Relaxed structures: Zr3TiO8

In Zr3TiO8, one Zr atom in 12 (8-fold site) was replaced by Nb or Hf. All runs used one cell of 48 atoms, in which the atoms and the lattice relaxed.

Nb substituting for Zr (8-fold site) in Zr3TiO8 (I-42m), 1 in 12, spin-polarized, relaxed in r2SCAN (VASP):
{"group": "I-4m2", "cell": {"a": 7.132, "c": 20.827}, "sites": [["Nb", "2a", 0, 0, 0], ["O", "8i", 0, 0.1996, 0.0771], ["O", "8i", 0, 0.2081, 0.5779], ["O", "8i", 0, 0.222, 0.7038], ["O", "8i", 0, 0.2223, 0.2032], ["O", "8i", 0, 0.277, 0.9537], ["O", "8i", 0, 0.2791, 0.4535], ["O", "8i", 0, 0.2926, 0.3283], ["O", "8i", 0, 0.2927, 0.8284], ["Ti", "4e", 0, 0, 0.2498], ["Ti", "4f", 0, 0.5, 0.501], ["Zr", "2b", 0, 0, 0.5], ["Zr", "2c", 0, 0.5, 0.25], ["Zr", "2d", 0, 0.5, 0.75], ["Zr", "16j", 0.2495, 0.2495, 0.1245]]}

Nb substituting for Zr (8-fold site) in Zr3TiO8 (I-42m), 1 in 12, spin-polarized, relaxed in PBEsol (VASP):
{"group": "I-4m2", "cell": {"a": 7.102, "c": 20.666}, "sites": [["Nb", "2a", 0, 0, 0], ["O", "8i", 0, 0.2, 0.0766], ["O", "8i", 0, 0.2101, 0.5771], ["O", "8i", 0, 0.2221, 0.7032], ["O", "8i", 0, 0.2224, 0.2025], ["O", "8i", 0, 0.2751, 0.9538], ["O", "8i", 0, 0.2789, 0.4526], ["O", "8i", 0, 0.2916, 0.3276], ["O", "8i", 0, 0.2924, 0.828], ["Ti", "4e", 0, 0, 0.2498], ["Ti", "4f", 0, 0.5, 0.5011], ["Zr", "2b", 0, 0, 0.5], ["Zr", "2c", 0, 0.5, 0.25], ["Zr", "2d", 0, 0.5, 0.75], ["Zr", "16j", 0.2493, 0.2498, 0.1245]]}

Hf substituting for Zr (8-fold site) in Zr3TiO8 (I-42m), 1 in 12, relaxed in r2SCAN (VASP):
{"group": "I-4m2", "cell": {"a": 7.13, "c": 20.891}, "sites": [["Hf", "2a", 0, 0, 0], ["O", "8i", 0, 0.2053, 0.078], ["O", "8i", 0, 0.2089, 0.578], ["O", "8i", 0, 0.2225, 0.2038], ["O", "8i", 0, 0.2225, 0.7041], ["O", "8i", 0, 0.2754, 0.9548], ["O", "8i", 0, 0.2779, 0.4538], ["O", "8i", 0, 0.2922, 0.3284], ["O", "8i", 0, 0.2926, 0.8286], ["Ti", "4e", 0, 0, 0.25], ["Ti", "4f", 0, 0.5, 0.5003], ["Zr", "2b", 0, 0, 0.5], ["Zr", "2c", 0, 0.5, 0.25], ["Zr", "2d", 0, 0.5, 0.75], ["Zr", "16j", 0.2494, 0.2499, 0.1248]]}

Hf substituting for Zr (8-fold site) in Zr3TiO8 (I-42m), 1 in 12, relaxed in PBEsol (VASP):
{"group": "I-4m2", "cell": {"a": 7.102, "c": 20.746}, "sites": [["Hf", "2a", 0, 0, 0], ["O", "8i", 0, 0.2063, 0.0775], ["O", "8i", 0, 0.2094, 0.5775], ["O", "8i", 0, 0.2226, 0.2032], ["O", "8i", 0, 0.2226, 0.7035], ["O", "8i", 0, 0.2757, 0.9541], ["O", "8i", 0, 0.2778, 0.4532], ["O", "8i", 0, 0.2915, 0.3278], ["O", "8i", 0, 0.2919, 0.828], ["Ti", "4e", 0, 0, 0.25], ["Ti", "4f", 0, 0.5, 0.5002], ["Zr", "2b", 0, 0, 0.5], ["Zr", "2c", 0, 0.5, 0.25], ["Zr", "2d", 0, 0.5, 0.75], ["Zr", "16j", 0.2495, 0.2499, 0.1248]]}
